Relaxed structures: CrGaAl2

One point defect at a time was put into CrGaAl2: Ga-on-Cr antisite; Al-on-Ga antisite; Cr-on-Ga antisite. The perfect cell has 32 atoms. Its lattice was held, and the atoms relaxed.

A neutral Ga-on-Cr antisite in CrGaAl2 (I4/mmm), 32-atom cell, spin-polarized, relaxed in r2SCAN:
{"group": "I4/mmm", "cell": {"a": 7.586, "c": 16.286}, "sites": [["Al", "16n", 0, 0.2467, 0.3744], ["Al", "16n", 0, 0.2575, 0.1254], ["Cr", "2b", 0, 0, 0.5], ["Cr", "4c", 0, 0.5, 0], ["Cr", "8f", 0.25, 0.25, 0.25], ["Ga", "2a", 0, 0, 0], ["Ga", "4d", 0, 0.5, 0.25], ["Ga", "4e", 0, 0, 0.2468], ["Ga", "8h", 0.2429, 0.2429, 0.5]]}

A neutral Ga-on-Cr antisite in CrGaAl2 (I4/mmm), 32-atom cell, spin-polarized, relaxed in PBEsol:
{"group": "I4/mmm", "cell": {"a": 7.464, "c": 16.073}, "sites": [["Al", "16n", 0, 0.2466, 0.3742], ["Al", "16n", 0, 0.2586, 0.1263], ["Cr", "2b", 0, 0, 0.5], ["Cr", "4c", 0, 0.5, 0], ["Cr", "8f", 0.25, 0.25, 0.25], ["Ga", "2a", 0, 0, 0], ["Ga", "4d", 0, 0.5, 0.25], ["Ga", "4e", 0, 0, 0.2468], ["Ga", "8h", 0.2425, 0.2425, 0.5]]}

A neutral Al-on-Ga antisite in CrGaAl2 (I4/mmm), 32-atom cell, spin-polarized, relaxed in r2SCAN:
{"group": "I4/mmm", "cell": {"a": 7.586, "c": 16.286}, "sites": [["Al", "2a", 0, 0, 0], ["Al", "16n", 0, 0.2498, 0.1243], ["Al", "16n", 0, 0.2499, 0.3749], ["Cr", "4d", 0, 0.5, 0.25], ["Cr", "4e", 0, 0, 0.25], ["Cr", "8h", 0.2488, 0.2488, 0.5], ["Ga", "2b", 0, 0, 0.5], ["Ga", "4c", 0, 0.5, 0], ["Ga", "8f", 0.25, 0.25, 0.25]]}

A neutral Al-on-Ga antisite in CrGaAl2 (I4/mmm), 32-atom cell, spin-polarized, relaxed in PBEsol:
{"group": "I4/mmm", "cell": {"a": 7.464, "c": 16.073}, "sites": [["Al", "2a", 0, 0, 0], ["Al", "16n", 0, 0.2499, 0.3749], ["Al", "16n", 0, 0.25, 0.1247], ["Cr", "4d", 0, 0.5, 0.25], ["Cr", "4e", 0, 0, 0.2499], ["Cr", "8h", 0.249, 0.249, 0.5], ["Ga", "2b", 0, 0, 0.5], ["Ga", "4c", 0, 0.5, 0], ["Ga", "8f", 0.25, 0.25, 0.25]]}

A neutral Cr-on-Ga antisite in CrGaAl2 (I4/mmm), 32-atom cell, spin-polarized, relaxed in r2SCAN:
{"group": "I4/mmm", "cell": {"a": 7.586, "c": 16.286}, "sites": [["Al", "16n", 0, 0.2487, 0.1223], ["Al", "16n", 0, 0.2506, 0.374], ["Cr", "2a", 0, 0, 0], ["Cr", "4d", 0, 0.5, 0.25], ["Cr", "4e", 0, 0, 0.2493], ["Cr", "8h", 0.2447, 0.2447, 0.5], ["Ga", "2b", 0, 0, 0.5], ["Ga", "4c", 0, 0.5, 0], ["Ga", "8f", 0.25, 0.25, 0.25]]}

A neutral Cr-on-Ga antisite in CrGaAl2 (I4/mmm), 32-atom cell, spin-polarized, relaxed in PBEsol:
{"group": "I4/mmm", "cell": {"a": 7.464, "c": 16.073}, "sites": [["Al", "16n", 0, 0.2478, 0.1218], ["Al", "16n", 0, 0.2505, 0.3744], ["Cr", "2a", 0, 0, 0], ["Cr", "4d", 0, 0.5, 0.25], ["Cr", "4e", 0, 0, 0.2492], ["Cr", "8h", 0.2486, 0.2486, 0.5], ["Ga", "2b", 0, 0, 0.5], ["Ga", "4c", 0, 0.5, 0], ["Ga", "8f", 0.25, 0.25, 0.25]]}
